Relaxed structures: MgCuAl2

In MgCuAl2, one Cu atom in 8 was replaced by Fe, Co or Au. All runs used one cell of 32 atoms, in which the atoms and the lattice relaxed.

MgCuAl2 (Cmcm), relaxed in PBEsol (VASP):
{"group": "Cmcm", "cell": {"a": 3.961, "b": 9.243, "c": 7.076}, "sites": [["Al", "8f", 0, 0.3554, 0.0548], ["Cu", "4c", 0, 0.2209, 0.75], ["Mg", "4c", 0, 0.0641, 0.25]]}

Fe substituting for Cu in MgCuAl2 (Cmcm), 1 in 8, relaxed in PBEsol (VASP):
{"group": "Fmm2", "cell": {"a": 7.889, "b": 14.237, "c": 18.378}, "sites": [["Al", "8c", 0, 0.0966, 0.553], ["Al", "8c", 0, 0.0982, 0.0517], ["Al", "8c", 0, 0.1482, 0.199], ["Al", "8c", 0, 0.1538, 0.6984], ["Al", "16e", 0.24, 0.0956, 0.3017], ["Al", "16e", 0.2485, 0.1527, 0.9475], ["Cu", "4a", 0, 0, 0.7644], ["Cu", "8b", 0.25, 0.25, 0.236], ["Cu", "8c", 0, 0.2483, 0.486], ["Cu", "8d", 0.2493, 0, 0.0138], ["Fe", "4a", 0, 0, 0.2636], ["Mg", "4a", 0, 0, 0.4046], ["Mg", "4a", 0, 0, 0.9059], ["Mg", "8b", 0.25, 0.25, 0.0939], ["Mg", "8c", 0, 0.2462, 0.8427], ["Mg", "8d", 0.245, 0, 0.1579]]}

Co substituting for Cu in MgCuAl2 (Cmcm), 1 in 8, relaxed in PBEsol (VASP):
{"group": "Fmm2", "cell": {"a": 7.885, "b": 14.206, "c": 18.388}, "sites": [["Al", "8c", 0, 0.097, 0.1969], ["Al", "8c", 0, 0.0981, 0.6981], ["Al", "8c", 0, 0.1481, 0.5508], ["Al", "8c", 0, 0.1533, 0.0519], ["Al", "16e", 0.2407, 0.0955, 0.4484], ["Al", "16e", 0.2494, 0.1526, 0.8027], ["Co", "4a", 0, 0, 0.486], ["Cu", "4a", 0, 0, 0.9855], ["Cu", "8b", 0.25, 0.25, 0.014], ["Cu", "8c", 0, 0.2489, 0.2641], ["Cu", "8d", 0.2497, 0, 0.7361], ["Mg", "4a", 0, 0, 0.3455], ["Mg", "4a", 0, 0, 0.8441], ["Mg", "8b", 0.25, 0.25, 0.1562], ["Mg", "8c", 0, 0.246, 0.9073], ["Mg", "8d", 0.2449, 0, 0.592]]}

Au substituting for Cu in MgCuAl2 (Cmcm), 1 in 8, relaxed in PBEsol (VASP):
{"group": "Fmm2", "cell": {"a": 7.959, "b": 14.225, "c": 18.543}, "sites": [["Al", "8c", 0, 0.0973, 0.1972], ["Al", "8c", 0, 0.0978, 0.6982], ["Al", "8c", 0, 0.1522, 0.0526], ["Al", "8c", 0, 0.1556, 0.5557], ["Al", "16e", 0.2401, 0.1003, 0.9461], ["Al", "16e", 0.248, 0.1527, 0.8022], ["Au", "4a", 0, 0, 0.4845], ["Cu", "4a", 0, 0, 0.9855], ["Cu", "8b", 0.25, 0.25, 0.0153], ["Cu", "8c", 0, 0.2487, 0.2645], ["Cu", "8d", 0.2496, 0, 0.7355], ["Mg", "4a", 0, 0, 0.3397], ["Mg", "4a", 0, 0, 0.8425], ["Mg", "8b", 0.25, 0.25, 0.1575], ["Mg", "8c", 0, 0.2452, 0.407], ["Mg", "8d", 0.2465, 0, 0.0937]]}
